Relaxed structures: Ga2AlP3

The Al and Ga atoms of Ga2AlP3 were arranged in different patterns on the sites that they share. All patterns used one cell of 12 atoms with 6 of these sites, and the atoms and the lattice relaxed.

Ga2AlP3 (C2221), relaxed in PBE (VASP):
{"group": "C222_1", "cell": {"a": 5.504, "b": 16.516, "c": 5.506}, "sites": [["Al", "4b", 0, 0.4167, 0.75], ["Ga", "4b", 0, 0.0834, 0.75], ["Ga", "4b", 0, 0.25, 0.25], ["P", "4a", 0.2491, 0.5, 0], ["P", "8c", 0.2494, 0.3335, 0.5004]]}
